Relaxed structures: CV2

One point defect at a time was put into CV2: C vacancy; V vacancy; O interstitial. The perfect cell has 27 atoms. Its lattice was held, and the atoms relaxed.

A neutral C vacancy in CV2 (P-3m1), 27-atom cell, relaxed in PBEsol (Quantum ESPRESSO):
{"group": "R-3m", "cell": {"a": 8.577, "c": 13.435}, "sites": [["C", "6c", 0, 0, 0.3354], ["C", "18f", 0, 0.3308, 0], ["V", "18h", 0.1057, 0.5528, 0.578], ["V", "18h", 0.108, 0.554, 0.2488], ["V", "18h", 0.1105, 0.2211, 0.2502]]}

A neutral V vacancy in CV2 (P-3m1), 27-atom cell, relaxed in PBEsol (Quantum ESPRESSO):
{"group": "R3m", "cell": {"a": 8.577, "c": 13.435}, "sites": [["C", "9b", 0.1079, 0.554, 0.2209], ["C", "9b", 0.1091, 0.5546, 0.889], ["C", "9b", 0.1101, 0.5551, 0.5566], ["V", "3a", 0, 0, 0.3045], ["V", "3a", 0, 0, 0.9756], ["V", "9b", 0.2177, 0.1089, 0.4728], ["V", "9b", 0.2186, 0.1093, 0.8034], ["V", "9b", 0.2219, 0.4438, 0.8047], ["V", "18c", 0.0017, 0.3304, 0.6396]]}

A neutral O interstitial in CV2 (P-3m1), 27-atom cell, relaxed in PBEsol (Quantum ESPRESSO):
{"group": "R3m", "cell": {"a": 8.577, "c": 13.435}, "sites": [["C", "3a", 0, 0, 0.4943], ["C", "3a", 0, 0, 0.6741], ["C", "3a", 0, 0, 0.9942], ["C", "18c", 0.0004, 0.3327, 0.3275], ["O", "3a", 0, 0, 0.3102], ["V", "9b", 0.1071, 0.5536, 0.9055], ["V", "9b", 0.1092, 0.2184, 0.5819], ["V", "9b", 0.1108, 0.2217, 0.9103], ["V", "9b", 0.2199, 0.11, 0.4082], ["V", "9b", 0.2203, 0.4406, 0.415], ["V", "9b", 0.222, 0.111, 0.0776]]}
